Relaxed structures: BaLaNiRuO6

In BaLaNiRuO6, one Ru atom in 4 was replaced by Cr, Fe or Ga. All runs used one cell of 40 atoms, in which the atoms and the lattice relaxed.

BaLaNiRuO6 (I-4), spin-polarized, relaxed in PBEsol:
{"group": "I-4", "cell": {"a": 5.527, "c": 7.959}, "sites": [["Ba", "2a", 0, 0, 0], ["La", "2b", 0, 0, 0.5], ["Ni", "2c", 0, 0.5, 0.25], ["O", "4f", 0, 0.5, 0.5039], ["O", "8g", 0.2049, 0.789, 0.7351], ["Ru", "2d", 0, 0.5, 0.75]]}

BaLaNiRuO6 (I-4), spin-polarized, relaxed in r2SCAN+rVV10:
{"group": "I-4", "cell": {"a": 5.56, "c": 7.995}, "sites": [["Ba", "2a", 0, 0, 0], ["La", "2b", 0, 0, 0.5], ["Ni", "2c", 0, 0.5, 0.25], ["O", "4f", 0, 0.5, 0.5054], ["O", "8g", 0.2058, 0.7851, 0.7361], ["Ru", "2d", 0, 0.5, 0.75]]}

BaLaNiRuO6 (I-4), spin-polarized, relaxed in r2SCAN0:
{"group": "I-4", "cell": {"a": 5.56, "c": 7.993}, "sites": [["Ba", "2a", 0, 0, 0], ["La", "2b", 0, 0, 0.5], ["Ni", "2c", 0, 0.5, 0.25], ["O", "4f", 0, 0.5, 0.5082], ["O", "8g", 0.2026, 0.7824, 0.7361], ["Ru", "2d", 0, 0.5, 0.75]]}

Cr substituting for Ru in BaLaNiRuO6 (I-4), 1 in 4, spin-polarized, relaxed in r2SCAN:
{"group": "I-4", "cell": {"a": 7.878, "c": 15.918}, "sites": [["Ba", "8g", 0.2485, 0.2498, 0.6243], ["Cr", "2b", 0, 0, 0.5], ["La", "8g", 0.2473, 0.2504, 0.3774], ["Ni", "4e", 0, 0, 0.2511], ["Ni", "4f", 0, 0.5, 0.0002], ["O", "4e", 0, 0, 0.1225], ["O", "4e", 0, 0, 0.3837], ["O", "4f", 0, 0.5, 0.1275], ["O", "4f", 0, 0.5, 0.6271], ["O", "8g", 0.0348, 0.2458, 0.9939], ["O", "8g", 0.0356, 0.2395, 0.4915], ["O", "8g", 0.0396, 0.7454, 0.2434], ["O", "8g", 0.0414, 0.7453, 0.7415], ["Ru", "2a", 0, 0, 0], ["Ru", "2c", 0, 0.5, 0.25], ["Ru", "2d", 0, 0.5, 0.75]]}

Cr substituting for Ru in BaLaNiRuO6 (I-4), 1 in 4, spin-polarized, relaxed in PBEsol:
{"group": "I-4", "cell": {"a": 7.786, "c": 15.845}, "sites": [["Ba", "8g", 0.2485, 0.2497, 0.6244], ["Cr", "2b", 0, 0, 0.5], ["La", "8g", 0.2464, 0.2488, 0.3769], ["Ni", "4e", 0, 0, 0.2508], ["Ni", "4f", 0, 0.5, 0.0001], ["O", "4e", 0, 0, 0.1231], ["O", "4e", 0, 0, 0.3811], ["O", "4f", 0, 0.5, 0.1265], ["O", "4f", 0, 0.5, 0.6264], ["O", "8g", 0.0346, 0.2405, 0.4915], ["O", "8g", 0.0372, 0.2482, 0.9931], ["O", "8g", 0.0425, 0.7472, 0.2428], ["O", "8g", 0.0433, 0.7473, 0.7415], ["Ru", "2a", 0, 0, 0], ["Ru", "2c", 0, 0.5, 0.25], ["Ru", "2d", 0, 0.5, 0.75]]}

Cr substituting for Ru in BaLaNiRuO6 (I-4), 1 in 4, spin-polarized, relaxed in HSE06:
{"group": "I-4", "cell": {"a": 7.87, "c": 15.907}, "sites": [["Ba", "8g", 0.2485, 0.2498, 0.6244], ["Cr", "2b", 0, 0, 0.5], ["La", "8g", 0.2477, 0.2503, 0.3774], ["Ni", "4e", 0, 0, 0.2505], ["Ni", "4f", 0, 0.5, 0.0003], ["O", "4e", 0, 0, 0.1214], ["O", "4e", 0, 0, 0.3857], ["O", "4f", 0, 0.5, 0.1286], ["O", "4f", 0, 0.5, 0.6284], ["O", "8g", 0.0381, 0.2432, 0.9935], ["O", "8g", 0.0393, 0.2369, 0.4919], ["O", "8g", 0.0422, 0.7431, 0.2432], ["O", "8g", 0.0439, 0.7431, 0.7411], ["Ru", "2a", 0, 0, 0], ["Ru", "2c", 0, 0.5, 0.25], ["Ru", "2d", 0, 0.5, 0.75]]}

Cr substituting for Ru in BaLaNiRuO6 (I-4), 1 in 4, spin-polarized, relaxed in r2SCAN0:
{"group": "I-4", "cell": {"a": 7.851, "c": 15.85}, "sites": [["Ba", "8g", 0.2486, 0.2498, 0.6244], ["Cr", "2b", 0, 0, 0.5], ["La", "8g", 0.2476, 0.2501, 0.3776], ["Ni", "4e", 0, 0, 0.2506], ["Ni", "4f", 0, 0.5, 0.0002], ["O", "4e", 0, 0, 0.1214], ["O", "4e", 0, 0, 0.3856], ["O", "4f", 0, 0.5, 0.1285], ["O", "4f", 0, 0.5, 0.6283], ["O", "8g", 0.0342, 0.2433, 0.9941], ["O", "8g", 0.0352, 0.2369, 0.4925], ["O", "8g", 0.0389, 0.7432, 0.2437], ["O", "8g", 0.0409, 0.7431, 0.7415], ["Ru", "2a", 0, 0, 0], ["Ru", "2c", 0, 0.5, 0.25], ["Ru", "2d", 0, 0.5, 0.75]]}

Fe substituting for Ru in BaLaNiRuO6 (I-4), 1 in 4, spin-polarized, relaxed in r2SCAN:
{"group": "I-4", "cell": {"a": 7.856, "c": 15.943}, "sites": [["Ba", "8g", 0.2493, 0.2495, 0.6247], ["Fe", "2b", 0, 0, 0.5], ["La", "8g", 0.2445, 0.2452, 0.3783], ["Ni", "4e", 0, 0, 0.2501], ["Ni", "4f", 0, 0.5, 0.5002], ["O", "4e", 0, 0, 0.1223], ["O", "4e", 0, 0, 0.3812], ["O", "4f", 0, 0.5, 0.1268], ["O", "4f", 0, 0.5, 0.6273], ["O", "8g", 0.0284, 0.2393, 0.4949], ["O", "8g", 0.0324, 0.2467, 0.9938], ["O", "8g", 0.0421, 0.7453, 0.2428], ["O", "8g", 0.0424, 0.7455, 0.7416], ["Ru", "2a", 0, 0, 0], ["Ru", "2c", 0, 0.5, 0.25], ["Ru", "2d", 0, 0.5, 0.75]]}

Fe substituting for Ru in BaLaNiRuO6 (I-4), 1 in 4, spin-polarized, relaxed in PBEsol:
{"group": "I-4", "cell": {"a": 7.777, "c": 15.829}, "sites": [["Ba", "8g", 0.2492, 0.2496, 0.6248], ["Fe", "2b", 0, 0, 0.5], ["La", "8g", 0.2441, 0.2451, 0.3791], ["Ni", "4e", 0, 0, 0.2504], ["Ni", "4f", 0, 0.5, 0.5001], ["O", "4e", 0, 0, 0.1233], ["O", "4e", 0, 0, 0.3801], ["O", "4f", 0, 0.5, 0.1262], ["O", "4f", 0, 0.5, 0.6266], ["O", "8g", 0.03, 0.2417, 0.4948], ["O", "8g", 0.0342, 0.2487, 0.9934], ["O", "8g", 0.0438, 0.7477, 0.7408], ["O", "8g", 0.044, 0.7474, 0.2419], ["Ru", "2a", 0, 0, 0], ["Ru", "2c", 0, 0.5, 0.25], ["Ru", "2d", 0, 0.5, 0.75]]}

Ga substituting for Ru in BaLaNiRuO6 (I-4), 1 in 4, spin-polarized, relaxed in r2SCAN:
{"group": "I-4", "cell": {"a": 7.837, "c": 16.034}, "sites": [["Ba", "8g", 0.2486, 0.2498, 0.6245], ["Ga", "2b", 0, 0, 0.5], ["La", "8g", 0.2411, 0.2428, 0.3778], ["Ni", "4e", 0, 0, 0.25], ["Ni", "4f", 0, 0.5, 0.0008], ["O", "4e", 0, 0, 0.1211], ["O", "4e", 0, 0, 0.3791], ["O", "4f", 0, 0.5, 0.1276], ["O", "4f", 0, 0.5, 0.6275], ["O", "8g", 0.0292, 0.2572, 0.4935], ["O", "8g", 0.0363, 0.2478, 0.992], ["O", "8g", 0.0405, 0.7455, 0.7423], ["O", "8g", 0.0412, 0.7452, 0.2424], ["Ru", "2a", 0, 0, 0], ["Ru", "2c", 0, 0.5, 0.25], ["Ru", "2d", 0, 0.5, 0.75]]}

Ga substituting for Ru in BaLaNiRuO6 (I-4), 1 in 4, spin-polarized, relaxed in PBEsol:
{"group": "I-4", "cell": {"a": 7.757, "c": 15.98}, "sites": [["Ba", "8g", 0.2488, 0.2496, 0.6244], ["Ga", "2b", 0, 0, 0.5], ["La", "8g", 0.2412, 0.2421, 0.3782], ["Ni", "4e", 0, 0, 0.2493], ["Ni", "4f", 0, 0.5, 0.0009], ["O", "4e", 0, 0, 0.1219], ["O", "4e", 0, 0, 0.3758], ["O", "4f", 0, 0.5, 0.1275], ["O", "4f", 0, 0.5, 0.6274], ["O", "8g", 0.0335, 0.2546, 0.4929], ["O", "8g", 0.0402, 0.2491, 0.9912], ["O", "8g", 0.0414, 0.7479, 0.7419], ["O", "8g", 0.0435, 0.7474, 0.2411], ["Ru", "2a", 0, 0, 0], ["Ru", "2c", 0, 0.5, 0.25], ["Ru", "2d", 0, 0.5, 0.75]]}

Ga substituting for Ru in BaLaNiRuO6 (I-4), 1 in 4, spin-polarized, relaxed in r2SCAN+rVV10:
{"group": "I-4", "cell": {"a": 7.811, "c": 15.963}, "sites": [["Ba", "8g", 0.2486, 0.2498, 0.6245], ["Ga", "2b", 0, 0, 0.5], ["La", "8g", 0.2415, 0.2431, 0.3777], ["Ni", "4e", 0, 0, 0.25], ["Ni", "4f", 0, 0.5, 0.0008], ["O", "4e", 0, 0, 0.1214], ["O", "4e", 0, 0, 0.379], ["O", "4f", 0, 0.5, 0.1271], ["O", "4f", 0, 0.5, 0.627], ["O", "8g", 0.0279, 0.2574, 0.4938], ["O", "8g", 0.0345, 0.2482, 0.9923], ["O", "8g", 0.0398, 0.746, 0.7426], ["O", "8g", 0.0405, 0.7456, 0.2426], ["Ru", "2a", 0, 0, 0], ["Ru", "2c", 0, 0.5, 0.25], ["Ru", "2d", 0, 0.5, 0.75]]}

Ga substituting for Ru in BaLaNiRuO6 (I-4), 1 in 4, spin-polarized, relaxed in HSE06:
{"group": "I-4", "cell": {"a": 7.826, "c": 15.999}, "sites": [["Ba", "8g", 0.2482, 0.2499, 0.6246], ["Ga", "2b", 0, 0, 0.5], ["La", "8g", 0.2423, 0.2442, 0.3767], ["Ni", "4e", 0, 0, 0.2503], ["Ni", "4f", 0, 0.5, 0.0013], ["O", "4e", 0, 0, 0.1197], ["O", "4e", 0, 0, 0.3818], ["O", "4f", 0, 0.5, 0.1282], ["O", "4f", 0, 0.5, 0.6279], ["O", "8g", 0.031, 0.2631, 0.4933], ["O", "8g", 0.0387, 0.2465, 0.9924], ["O", "8g", 0.0439, 0.7427, 0.7424], ["O", "8g", 0.0447, 0.7425, 0.2425], ["Ru", "2a", 0, 0, 0], ["Ru", "2c", 0, 0.5, 0.25], ["Ru", "2d", 0, 0.5, 0.75]]}
